Crystal record: Ca4MgTe4S (Immm)

Ca4MgTe4S was modelled from Ca4MgS5 (Immm) by replacing 80% of the S by Te in an ordered pattern.

How was it computed?
The geometry is from HSE06 (our DFT code, 420 eV cutoff) under symmetry constraints. Values from r2SCAN (our DFT code) and the machine-learned potential SevenNet-l3i5+D3(BJ) follow a separate relaxation.

Computing times, on virtual CPUs of a shared AMD EPYC server
Method | k-points | One run
HSE06 (our DFT code) | 4×4×4 | 37 s on 4 CPUs
r2SCAN (our DFT code) | 6×6×6 | 2 min on 1 CPU
revTPSS (VASP) | 6×6×6 | not given
MS-PBEl (VASP) | 6×6×6 | not given
HISS (our DFT code) | 4×4×4 | 61 s on 4 CPUs
SevenNet-l3i5+D3(BJ) | n/a | under 1 s on 1 CPU
One run is the wall time to compute the 10-atom cell from scratch, at fixed geometry with those k-points, plus any analysis of its bands, orbitals and charges, which differs between methods. Semilocal runs correct the energies, forces and stresses of HSE06 (our DFT code) and HISS (our DFT code) for a coarse k-mesh, and a single run's time leaves them out.

A machine-learned potential finds that this structure, once disturbed, distorts and gains at least 19 meV per atom. Spin-orbit coupling is left out of the properties listed below, though the crystal holds Te. The formation energy's elemental references include the S8 molecule. The HSE06 k-mesh is coarse, which can put its gap about 0.05 eV off.

What does the calculation predict?
Property | HSE06 | r2SCAN | SevenNet-l3i5+D3(BJ)
Band gap (eV) | 2.46 | 2.10 | n/a
Formation energy (eV/atom) | −1.721 | −1.803 | −1.605
Volume per atom (Å³) | 29.46 | 29.51 | 28.33
Bulk modulus (GPa) | n/a | n/a | 46
Harmonic-mean hole mass (m_e) | n/a | 0.62 | n/a
Shear modulus (GPa) | n/a | n/a | 24

In HSE06 the gap is indirect.

What is known of its stability?
At 0 K, HSE06 finds it unstable, with imaginary vibration at the zone centre (down to 171i cm⁻¹).

Where are the atoms?
{"space_group": "Immm (No. 71)", "abc_angstrom": [4.283, 6.292, 21.863], "angles": [90, 90, 90], "sites": [["Mg", "2a", 0, 0, 0], ["S", "2d", 0, 0.5, 0], ["Te", "4j", 0.5, 0, 0.0908], ["Te", "4j", 0, 0.5, 0.1955], ["Ca", "4i", 0, 0, 0.1997], ["Ca", "4i", 0, 0, 0.4137]]}

Mg has 4 Te at 2.92 Å.